Trigonal Ni3AuSn2 from first principles

Ni3AuSn2 was built from Ni3AuIn2 (P6/mmm; itself made from NiIn by substitution) by replacing In by Sn, then rearranging the Sn and Au atoms into a pattern of space group P3m1.

How was it computed?
VASP relaxed the cell in r2SCAN, with PBE PAW potentials (Ni, Sn_d, Au), a 450 eV cutoff, Gaussian smearing of 0.1 eV. That geometry also served for the hybrid HSE06 (VASP). A copy was also relaxed with PBEsol (VASP).

Computing times, on virtual CPUs of a shared Intel Xeon server
Method | k-points | One run
r2SCAN (VASP) | 7×7×4 | not given
r2SCAN (GPAW) | 7×7×4 | 23 min on 8 CPUs
PBEsol (VASP) | 7×7×4 | not given
rSCAN (VASP) | 7×7×4 | not given
mBEEF (VASP) | 7×7×4 | not given
HSE06 (VASP) | 6×6×4 | not given
One run is the wall time to compute the 12-atom cell from scratch, at fixed geometry with those k-points, plus any analysis of its bands, orbitals and charges, which differs between methods. HSE06 (VASP) takes its exact exchange from every second k-point along each axis.

The properties listed below are for a state with no moment on Ni. HSE06 tends to make a metal's bands too wide and its moments too large, so a GGA is often nearer to measurement. The density of states is a broadened average over interpolated bands, and can be 20% or more from the value at the Fermi level itself.

What does the calculation predict?
Property | r2SCAN | HSE06 | PBEsol
Formation energy (eV/atom) | −0.104 | n/a | −0.172
Volume per atom (Å³) | 16.55 | n/a | 16.26
Density of states within 0.4 eV of E_F (states/eV per atom) | 0.63 | 0.35 | 0.66

It has no band gap in r2SCAN, and the states at the Fermi level are mainly Ni d. It has none in HSE06 either. The hybrid M06-SX in the program VASP has no result, as it failed a test of convergence.

What is known of its stability?
At 0 K, the machine-learned potential MACE-MPA-0 finds no imaginary vibration in a supercell of 48 atoms. In r2SCAN another ordering, of space group P63/mmc, lies 37 meV/atom lower.

Where are the atoms?
The crystal is trigonal, P3m1 (No. 156), with a = 5.171 Å, c = 8.576 Å. Its sites are Ni 3d (0.5005, 0.0011, 0.004), 3d (0.0006, 0.5003, 0.498); Sn 1c (2/3, 1/3, 0.253), 1c (2/3, 1/3, 0.747), 1b (1/3, 2/3, 0.252), 1a (0, 0, 0.983); Au 1b (1/3, 2/3, 0.748), 1a (0, 0, 0.511).